Relaxed structures: LaV2O6

Biaxial strain was applied to LaV2O6 in the (010) plane. Positive strain is tensile. Indices refer to the conventional cell of the ordered crystal (C2/m). The atoms and the rest of the lattice relaxed, so that the only stress is the imposed one.

LaV2O6 (C2/m), spin-polarized, unstable to distortion according to a learned potential, relaxed in PBEsol (Quantum ESPRESSO):
{"group": "C2/m", "cell": {"a": 10.726, "b": 3.807, "c": 6.889, "beta": 104.98}, "sites": [["La", "2d", 0, 0.5, 0.5], ["O", "4i", 0.1015, 0.5, 0.2236], ["O", "4i", 0.1283, 0, 0.6228], ["O", "4i", 0.2349, 0.5, 0.8829], ["V", "4i", 0.2398, 0.5, 0.1626]]}

LaV2O6 (C2/m), spin-polarized, unstable to distortion according to a learned potential, relaxed in vdW-DF2 (VASP):
{"group": "C2/m", "cell": {"a": 10.908, "b": 3.89, "c": 7.092, "beta": 104.95}, "sites": [["La", "2d", 0, 0.5, 0.5], ["O", "4i", 0.0961, 0.5, 0.2195], ["O", "4i", 0.132, 0, 0.6233], ["O", "4i", 0.2378, 0.5, 0.8861], ["V", "4i", 0.2364, 0.5, 0.1622]]}

LaV2O6 (C2/m), -1.5% biaxial strain in the (010) plane, spin-polarized, relaxed in PBEsol (Quantum ESPRESSO):
{"group": "C2/m", "cell": {"a": 10.574, "b": 3.825, "c": 6.783, "beta": 104.96}, "sites": [["La", "2d", 0, 0.5, 0.5], ["O", "4i", 0.0948, 0.5, 0.2141], ["O", "4i", 0.1317, 0, 0.6164], ["O", "4i", 0.2353, 0.5, 0.8796], ["V", "4i", 0.2379, 0.5, 0.1616]]}

LaV2O6 (C2/m), -1.5% biaxial strain in the (010) plane, spin-polarized, relaxed in vdW-DF2 (VASP):
{"group": "C2/m", "cell": {"a": 10.743, "b": 3.911, "c": 6.986, "beta": 104.95}, "sites": [["La", "2d", 0, 0.5, 0.5], ["O", "4i", 0.0897, 0.5, 0.2111], ["O", "4i", 0.1351, 0, 0.6175], ["O", "4i", 0.2386, 0.5, 0.8835], ["V", "4i", 0.2345, 0.5, 0.1613]]}

LaV2O6 (C2/m), +1.5% biaxial strain in the (010) plane, spin-polarized, relaxed in PBEsol (Quantum ESPRESSO):
{"group": "C2/m", "cell": {"a": 10.896, "b": 3.791, "c": 6.99, "beta": 104.96}, "sites": [["La", "2d", 0, 0.5, 0.5], ["O", "4i", 0.1096, 0.5, 0.2345], ["O", "4i", 0.124, 0, 0.63], ["O", "4i", 0.2344, 0.5, 0.8857], ["V", "4i", 0.2423, 0.5, 0.1636]]}

LaV2O6 (C2/m), +1.5% biaxial strain in the (010) plane, spin-polarized, relaxed in vdW-DF2 (VASP):
{"group": "C2/m", "cell": {"a": 11.07, "b": 3.871, "c": 7.198, "beta": 104.95}, "sites": [["La", "2d", 0, 0.5, 0.5], ["O", "4i", 0.1032, 0.5, 0.2288], ["O", "4i", 0.1285, 0, 0.6293], ["O", "4i", 0.2368, 0.5, 0.8885], ["V", "4i", 0.2386, 0.5, 0.163]]}

LaV2O6 (C2/m), +3% biaxial strain in the (010) plane, spin-polarized, relaxed in PBEsol (Quantum ESPRESSO):
{"group": "C2/m", "cell": {"a": 11.057, "b": 3.771, "c": 7.093, "beta": 104.96}, "sites": [["La", "2d", 0, 0.5, 0.5], ["O", "4i", 0.1175, 0.5, 0.2445], ["O", "4i", 0.1202, 0, 0.6365], ["O", "4i", 0.2337, 0.5, 0.8881], ["V", "4i", 0.2446, 0.5, 0.1645]]}

LaV2O6 (C2/m), +3% biaxial strain in the (010) plane, spin-polarized, relaxed in vdW-DF2 (VASP):
{"group": "C2/m", "cell": {"a": 11.234, "b": 3.851, "c": 7.305, "beta": 104.95}, "sites": [["La", "2d", 0, 0.5, 0.5], ["O", "4i", 0.1108, 0.5, 0.2382], ["O", "4i", 0.1248, 0, 0.6351], ["O", "4i", 0.2356, 0.5, 0.8904], ["V", "4i", 0.241, 0.5, 0.1639]]}

LaV2O6 (C2/m), +3% biaxial strain in the (010) plane, spin-polarized, relaxed in r2SCAN (VASP):
{"group": "C2/m", "cell": {"a": 11.017, "b": 3.784, "c": 7.124, "beta": 105.38}, "sites": [["La", "2d", 0, 0.5, 0.5], ["O", "4i", 0.1111, 0.5, 0.2359], ["O", "4i", 0.1245, 0, 0.6328], ["O", "4i", 0.2339, 0.5, 0.8882], ["V", "4i", 0.2413, 0.5, 0.1631]]}

LaV2O6 (C2/m), +3% biaxial strain in the (010) plane, other dimensions held, spin-polarized, relaxed in PBEsol (Quantum ESPRESSO):
{"group": "C2/m", "cell": {"a": 11.057, "b": 3.807, "c": 7.093, "beta": 104.96}, "sites": [["La", "2d", 0, 0.5, 0.5], ["O", "4i", 0.1174, 0, 0.64], ["O", "4i", 0.12, 0.5, 0.2474], ["O", "4i", 0.234, 0.5, 0.888], ["V", "4i", 0.246, 0.5, 0.1639]]}

LaV2O6 (C2/m), +3% biaxial strain in the (010) plane, other dimensions held, spin-polarized, relaxed in vdW-DF2 (VASP):
{"group": "C2/m", "cell": {"a": 11.234, "b": 3.891, "c": 7.305, "beta": 104.95}, "sites": [["La", "2d", 0, 0.5, 0.5], ["O", "4i", 0.1132, 0.5, 0.2409], ["O", "4i", 0.1222, 0, 0.6385], ["O", "4i", 0.2363, 0.5, 0.8906], ["V", "4i", 0.2422, 0.5, 0.1633]]}
